Computed properties of SnAl2 (Pnnm)

SnAl2 was derived from PtGe2 (Pnnm) by replacing Pt by Sn, then replacing Ge by Al.

How was it computed?
We optimised the atoms and lattice with plane-wave PBE in our DFT code, keeping the symmetry. For comparison we relaxed it with the machine-learned potential PET-OMAD-S and r2SCAN (our DFT code).

Computing times, on virtual CPUs of a shared Intel Xeon (Granite Rapids) server
Method | k-points | One run
PBE (our DFT code) | 7×6×13 | 87 s on 1 CPU
r2SCAN (our DFT code) | 7×6×13 | 2.3 min on 1 CPU
PET-OMAD-S | n/a | under 1 s on 1 CPU
One run is the wall time to compute the 6-atom cell from scratch, at fixed geometry with those k-points, plus any analysis of its bands, orbitals and charges, which differs between methods.

A machine-learned potential finds that this structure, once disturbed, distorts and gains at least 164 meV per atom. The density of states is a broadened average over interpolated bands, and can be 20% or more from the value at the Fermi level itself.

Where are the atoms?
The crystal is orthorhombic (Pnnm). Its primitive cell in extended XYZ format, in Å:
6
Lattice="6.3332 0 0 0 7.5796 0 0 0 2.9894" pbc="T T T"
Al 5.539 2.736 0
Al 0.794 4.844 0
Al 2.373 1.054 1.495
Al 3.96 6.526 1.495
Sn 0 0 0
Sn 3.167 3.79 1.495

What does the calculation predict?
Property | Method and value
Formation energy (eV/atom) | PBE gives 0.314, PET-OMAD-S gives 0.304, r2SCAN gives 0.382
Volume per atom (Å³) | PBE gives 23.92, PET-OMAD-S gives 23.21, r2SCAN gives 23.74
Density of states at E_F (states/eV per atom) | PBE gives 0.48, r2SCAN gives 0.44
Highest phonon at Γ (cm⁻¹) | PBE gives 295, PET-OMAD-S gives 314

It has no band gap in PBE. Local-orbital vdW-DF in the program SIESTA disagrees on the volume per atom, giving 26.20 Å³.

What is known of its stability?
At 0 K, PBE finds it unstable, with imaginary vibration at the zone centre (down to 52i cm⁻¹). In PBE it is unstable against its elements.